Relaxed structures: Mo2ReS6

Sheets with different numbers of (001) layers were taken from layered Mo2ReS6, stacked as in the bulk. Indices refer to the conventional cell of the ordered crystal (Cm). On the hexagonal axes of the simpler crystal in which Mo and Re aren't told apart, (001) is of the type {0001}. Each sheet stands free in vacuum, and its atoms and in-plane lattice relaxed.

A sheet of Mo2ReS6 (Cm), 1 layer, relaxed in PBE+D3(BJ) (VASP):
9
Lattice="8.4375 0.0194 0 -0.5917 3.0846 0 0 0 16.1774" pbc="T T F"
S 3.643 0.699 6.505
S 6.022 2.754 6.502
S 0.609 1.716 6.59
Mo 5.415 1.039 8.088
Mo 2.514 2.081 8.088
Re 7.741 3.084 8.088
S 0.609 1.716 9.586
S 3.643 0.699 9.671
S 6.022 2.754 9.674

A sheet of Mo2ReS6 (Cm), 2 layers, relaxed in PBE+D3(BJ) (VASP):
18
Lattice="8.3587 0.0067 0 -0.5907 3.0798 0 0 0 22.1582" pbc="T T F"
S 3.6 0.691 6.495
S 5.972 2.742 6.495
S 0.597 1.711 6.559
Mo 5.372 1.03 8.08
Mo 2.46 2.068 8.082
Re 7.699 3.073 8.083
S 0.598 1.711 9.618
S 3.6 0.691 9.671
S 5.972 2.742 9.673
S 5.383 1.033 12.487
S 2.373 2.052 12.546
S 7.748 3.083 12.48
Re 1.697 0.326 14.074
Mo 7.15 1.372 14.075
Mo 4.246 2.411 14.072
S 2.376 2.052 15.59
S 5.381 1.032 15.662
S 7.747 3.083 15.665
